Relaxed structures: Mn3Si

In Mn3Si, one Si atom in 8 was replaced by Ni, Cu or Zn. All runs used one cell of 32 atoms, in which the atoms and the lattice relaxed.

Ni substituting for Si in Mn3Si (Fm-3m), 1 in 8, spin-polarized, relaxed in r2SCAN (doubtful: the cells may be in different spin or electronic states, so their differences needn't come from the stated change):
{"group": "Fm-3m", "cell": {"a": 11.605}, "sites": [["Mn", "8c", 0.25, 0.25, 0.25], ["Mn", "24e", 0, 0, 0.2478], ["Mn", "32f", 0.1241, 0.1241, 0.3759], ["Mn", "32f", 0.1253, 0.1253, 0.1253], ["Ni", "4b", 0, 0, 0.5], ["Si", "4a", 0, 0, 0], ["Si", "24d", 0, 0.25, 0.25]]}

Ni substituting for Si in Mn3Si (Fm-3m), 1 in 8, spin-polarized, relaxed in PBEsol (doubtful):
{"group": "Fm-3m", "cell": {"a": 11.129}, "sites": [["Mn", "8c", 0.25, 0.25, 0.25], ["Mn", "24e", 0, 0, 0.2571], ["Mn", "32f", 0.1237, 0.1237, 0.1237], ["Mn", "32f", 0.1272, 0.1272, 0.3728], ["Ni", "4b", 0, 0, 0.5], ["Si", "4a", 0, 0, 0], ["Si", "24d", 0, 0.25, 0.25]]}

Ni substituting for Si in Mn3Si (Fm-3m), 1 in 8, spin-polarized, relaxed in r2SCAN+rVV10 (doubtful: the cells may be in different spin or electronic states, so their differences needn't come from the stated change):
{"group": "Fm-3m", "cell": {"a": 11.565}, "sites": [["Mn", "8c", 0.25, 0.25, 0.25], ["Mn", "24e", 0, 0, 0.2478], ["Mn", "32f", 0.1241, 0.1241, 0.3759], ["Mn", "32f", 0.1253, 0.1253, 0.1253], ["Ni", "4b", 0, 0, 0.5], ["Si", "4a", 0, 0, 0], ["Si", "24d", 0, 0.25, 0.25]]}

Cu substituting for Si in Mn3Si (Fm-3m), 1 in 8, spin-polarized, relaxed in r2SCAN (doubtful: the cells may be in different spin or electronic states, so their differences needn't come from the stated change):
{"group": "Fm-3m", "cell": {"a": 11.781}, "sites": [["Cu", "4b", 0, 0, 0.5], ["Mn", "8c", 0.25, 0.25, 0.25], ["Mn", "24e", 0, 0, 0.2428], ["Mn", "32f", 0.1285, 0.1285, 0.3715], ["Mn", "32f", 0.1302, 0.1302, 0.1302], ["Si", "4a", 0, 0, 0], ["Si", "24d", 0, 0.25, 0.25]]}

Cu substituting for Si in Mn3Si (Fm-3m), 1 in 8, spin-polarized, relaxed in PBEsol (doubtful):
{"group": "Fm-3m", "cell": {"a": 11.145}, "sites": [["Cu", "4b", 0, 0, 0.5], ["Mn", "8c", 0.25, 0.25, 0.25], ["Mn", "24e", 0, 0, 0.2552], ["Mn", "32f", 0.1238, 0.1238, 0.1238], ["Mn", "32f", 0.1271, 0.1271, 0.3729], ["Si", "4a", 0, 0, 0], ["Si", "24d", 0, 0.25, 0.25]]}

Cu substituting for Si in Mn3Si (Fm-3m), 1 in 8, spin-polarized, relaxed in r2SCAN+rVV10 (doubtful: the cells may be in different spin or electronic states, so their differences needn't come from the stated change):
{"group": "Fm-3m", "cell": {"a": 11.728}, "sites": [["Cu", "4b", 0, 0, 0.5], ["Mn", "8c", 0.25, 0.25, 0.25], ["Mn", "24e", 0, 0, 0.2443], ["Mn", "32f", 0.1285, 0.1285, 0.3715], ["Mn", "32f", 0.1296, 0.1296, 0.1296], ["Si", "4a", 0, 0, 0], ["Si", "24d", 0, 0.25, 0.25]]}

Zn substituting for Si in Mn3Si (Fm-3m), 1 in 8, spin-polarized, relaxed in r2SCAN (doubtful):
{"group": "Fm-3m", "cell": {"a": 11.358}, "sites": [["Mn", "8c", 0.25, 0.25, 0.25], ["Mn", "24e", 0, 0, 0.2524], ["Mn", "32f", 0.1243, 0.1243, 0.1243], ["Mn", "32f", 0.1277, 0.1277, 0.3723], ["Si", "4a", 0, 0, 0], ["Si", "24d", 0, 0.25, 0.25], ["Zn", "4b", 0, 0, 0.5]]}

Zn substituting for Si in Mn3Si (Fm-3m), 1 in 8, spin-polarized, relaxed in PBEsol (doubtful):
{"group": "Fm-3m", "cell": {"a": 11.162}, "sites": [["Mn", "8c", 0.25, 0.25, 0.25], ["Mn", "24e", 0, 0, 0.2533], ["Mn", "32f", 0.1239, 0.1239, 0.1239], ["Mn", "32f", 0.1275, 0.1275, 0.3725], ["Si", "4a", 0, 0, 0], ["Si", "24d", 0, 0.25, 0.25], ["Zn", "4b", 0, 0, 0.5]]}

Zn substituting for Si in Mn3Si (Fm-3m), 1 in 8, spin-polarized, relaxed in r2SCAN+rVV10 (doubtful):
{"group": "Fm-3m", "cell": {"a": 11.583}, "sites": [["Mn", "8c", 0.25, 0.25, 0.25], ["Mn", "24e", 0, 0, 0.2488], ["Mn", "32f", 0.1251, 0.1251, 0.1251], ["Mn", "32f", 0.1258, 0.1258, 0.3742], ["Si", "4a", 0, 0, 0], ["Si", "24d", 0, 0.25, 0.25], ["Zn", "4b", 0, 0, 0.5]]}
